Magnetic moments of Cs2AgCr3F12 (R-3m)

The starting structure is that of Cs2LiV3F12 (R-3m), with V replaced by Cr, and Li replaced by Ag.

Method
VASP relaxed the atoms and the lattice in PBE+U, with PBE PAW potentials (F, Cr_pv, Ag, Cs_sv), a 520 eV cutoff, Gaussian smearing of 0.05 eV, U = 3.7 eV on Cr d and 4×4×4 k-points along the computed cell's own vectors. r2SCAN was run once at that geometry, with no U, from the same starting spins. Its potential for Cr has the 3p shell in the core. The spins are collinear and spin–orbit coupling is left out, so no moment has an orbital part. An atom's moment is the part within a sphere round it, so the atoms' moments needn't add up to the cell's. In a test, such moments on V to Ni lay typically 0.2 to 0.4 μB from measured ordered moments. In a test, a search of spin orders like the one below ended with antiparallel spins for three in four known antiferromagnets, and with parallel ones for seven in eight ferromagnets.

Computing times, on virtual CPUs of a shared Intel Xeon server
Method | k-points | Work | Runs | Total CPU time
PBE+U (VASP) | 4×4×4 | 1 cell of 18 atoms, relaxed | 3 | 79 min
r2SCAN (VASP) | 4×4×4 | 1 cell of 18 atoms, fixed geometry | 1 | 78 min
A total includes any relaxation, mostly from another method's geometry, and further runs for band edges, spin states, other properties or references, whose cells and meshes can differ.

The PBE+U formation energy is against the pure elements, each relaxed by the same method but with no U on Cr. It includes the fitted corrections of Wang et al. (2021) that the Materials Project uses: −0.462 eV for each F and −1.999 eV for each Cr. In a test on known compounds, such values lay typically 0.05 eV per atom from measured enthalpies, and over 0.18 in one case of ten. It doesn't show whether the crystal is stable against other compounds.

Structure
The crystal is trigonal (R-3m). Its 18-atom cell in extended XYZ format, in Å:
18
Lattice="3.7571 2.1692 6.3505 -3.7571 2.1692 6.3505 0 -4.3383 6.3505" pbc="T T T"
F 2.31 1.334 9.531
F -1.883 -1.087 13.962
F 0 -2.667 9.531
F 0 2.175 13.962
F 1.883 -1.087 13.962
F -2.31 1.334 9.531
F -2.31 -1.334 9.52
F 1.883 1.087 5.089
F 0 2.667 9.52
F 0 -2.175 5.089
F -1.883 1.087 5.089
F 2.31 -1.334 9.52
Cr 1.879 1.085 3.175
Cr 0 -2.169 3.175
Cr -1.879 1.085 3.175
Ag 0 0 0
Cs 0 0 7.201
Cs 0 0 11.851

Spin moments in μB, in the same order of atoms:
PBE+U: 0.00 0.01 0.00 0.01 0.01 0.00 0.00 0.01 0.00 0.01 0.01 0.00 2.90 2.90 2.90 0.00 0.00 0.00
r2SCAN: 0.01 0.02 0.01 0.02 0.02 0.01 0.01 0.02 0.01 0.02 0.02 0.01 2.86 2.86 2.86 0.00 0.00 0.00

Results
Property | Method and value
Net spin moment of the 18-atom cell | PBE+U gives 9.00 μB, r2SCAN gives 9.00 μB
Formation energy | PBE+U gives −2.909 eV/atom
Volume | PBE+U gives 17.25 Å³ per atom

In PBE+U the state given has parallel spins, and a gap at the computed k-points. Its spins started with sizes of 4 μB on Cr. The crystal was first relaxed from a start with parallel spins, and one other pattern of signs was then tried at that geometry. The first state is the one given. The other had antiparallel spins that don't cancel, with a net moment of 3.00 μB for this cell, and lay within 1 meV per atom of Cr of it, above or below. So small a difference leaves the true order open. The relaxation kept the symmetry of the atoms and their starting spins. Any distortions of under 0.02 Å were then averaged out.